Relaxed structures: SrTaNO2

One point defect at a time was put into SrTaNO2: O vacancy (site 4 of 4); Ta vacancy (site 2 of 3). The perfect cell has 40 atoms. Its lattice was held, and the atoms relaxed.

A neutral O vacancy (site 4 of 4) in SrTaNO2 (C2/m), 40-atom cell, spin-polarized, relaxed in PBEsol:
39
Lattice="0 -7.9998 0 -5.681 3.9999 -5.7246 5.7036 -3.9999 -5.7379" pbc="T T T"
Sr 0.025 -5.985 -11.425
Sr 0.023 -2.014 -11.403
O 1.494 -4.002 -9.958
O -1.49 0.011 -9.919
Sr -2.766 -5.996 -8.593
O 0.017 -6 -8.597
Sr 2.8 -5.996 -8.601
Ta 0.017 -3.997 -8.597
Sr -2.801 -1.998 -8.6
O 0.017 -1.999 -8.597
Sr 2.835 -1.998 -8.594
Ta 0.017 0 -8.597
O 1.524 -7.989 -7.275
O -1.46 -4.002 -7.236
N 1.396 -3.998 -7.109
N -1.336 -0.009 -7.078
O 3.021 -5.99 -5.887
Ta 2.878 -3.978 -5.86
Ta -2.839 -0.022 -5.855
O -2.997 1.989 -5.898
Sr 0.009 -5.985 -5.769
Sr 0.011 -2.014 -5.791
Ta 2.837 -7.978 -5.609
Ta -2.831 -4.022 -5.601
O -2.673 -2.011 -5.558
O 2.694 -1.99 -5.582
N 4.319 -7.998 -4.36
N 1.36 -7.777 -4.352
N -4.334 -4.009 -4.378
N -1.375 -4.235 -4.322
O 1.444 -4.174 -4.219
O -1.462 0.18 -4.183
Ta 0.006 -7.974 -2.866
Ta 0.006 -4.026 -2.866
O 0.006 -2 -2.866
O 1.474 -7.82 -1.548
O -1.432 -4.174 -1.512
N 1.386 -4.235 -1.409
N -1.349 0.223 -1.379

A neutral Ta vacancy (site 2 of 3) in SrTaNO2 (C2/m), 40-atom cell, spin-polarized, relaxed in PBEsol:
{"group": "C2/m", "cell": {"a": 16.13, "b": 8.0, "c": 11.385, "beta": 134.71}, "sites": [["N", "4i", 0.1105, 0.5, 0.9679], ["N", "4i", 0.1157, 0, 0.4815], ["N", "4i", 0.1384, 0, 0.2508], ["N", "4i", 0.1484, 0.5, 0.7622], ["O", "4e", 0.25, 0.25, 0], ["O", "4f", 0.25, 0.25, 0.5], ["O", "4g", 0, 0.2502, 0], ["O", "4h", 0, 0.2414, 0.5], ["O", "4i", 0.1085, 0, 0.9695], ["O", "4i", 0.1132, 0.5, 0.4548], ["O", "4i", 0.1352, 0, 0.7497], ["O", "4i", 0.1397, 0.5, 0.2413], ["Sr", "8j", 0.0014, 0.2586, 0.2646], ["Sr", "8j", 0.2337, 0.2569, 0.7251], ["Ta", "2a", 0, 0, 0], ["Ta", "2b", 0, 0.5, 0], ["Ta", "2c", 0, 0, 0.5], ["Ta", "4i", 0.2438, 0, 0.4888], ["Ta", "4i", 0.2449, 0.5, 0.9998]]}
